Computed properties of Na4IBr3 (Pm-3m)

Na4IBr3 was built from NaI (Fm-3m) by replacing 75% of the I by Br in an ordered pattern.

Method
Quantum ESPRESSO relaxed the cell in PBEsol, with GBRV 1.5 ultrasoft PBEsol pseudopotentials, cutoffs of 40 Ry for the orbitals and 320 Ry for the density, and Gaussian smearing of 0.02 eV. A copy was also relaxed with the machine-learned potential PET-OMAD-S and TPSS (VASP).

Computing times, on virtual CPUs of a shared server
Method | k-points | One run
PBEsol (Quantum ESPRESSO) | 4×4×4 | 2.3 min on 1 CPU
TPSS (VASP) | 4×4×4 | not given
PET-OMAD-S | n/a | under 1 s on 1 CPU
One run is the wall time to compute the 8-atom cell from scratch, at fixed geometry with those k-points, plus any analysis of its bands, orbitals and charges, which differs between methods.

Spin-orbit coupling is left out of the properties listed below, though the crystal holds I. The formation energy's elemental references include the Br2 molecule and the I2 molecule. The thermal expansion is from quasi-harmonic theory to first order, for the perfect crystal. Against 85 measured crystals, PBEsol's mean coefficient was typically 8% off in insulators and 12% in metals, mostly too low, and one time in ten a quarter off or more. The phonons were computed in supercells, with k-meshes of their own. The learned potential's expansion is only a rough guide: typically 10% off PBEsol's, and at times a third or more.

Properties
Method | Band gap (eV) | Formation energy (eV/atom) | Volume per atom (Å³) | Mean linear thermal expansion coefficient at 300 K (10⁻⁶/K)
PBEsol | 3.88 | −1.599 | 28.01 | 43.5
PET-OMAD-S | n/a | −1.574 | 27.98 | 41.5
TPSS | 4.23 | −1.593 | 29.34 | n/a

In PBEsol the gap is direct in this ordered cell; the valence edge is mainly Br p and I p.

Stability
At 0 K, PBEsol finds no imaginary vibration at the zone centre. Its PBEsol energy of mixing from NaI and NaBr in the Fm-3m structure is +17 meV/atom.

Structure
The crystal is cubic, Pm-3m (No. 221), with a = 6.074 Å. Its sites are Na 3d (0, 0, 1/2), 1b (1/2, 1/2, 1/2); Br 3c (0, 1/2, 1/2); I 1a (0, 0, 0).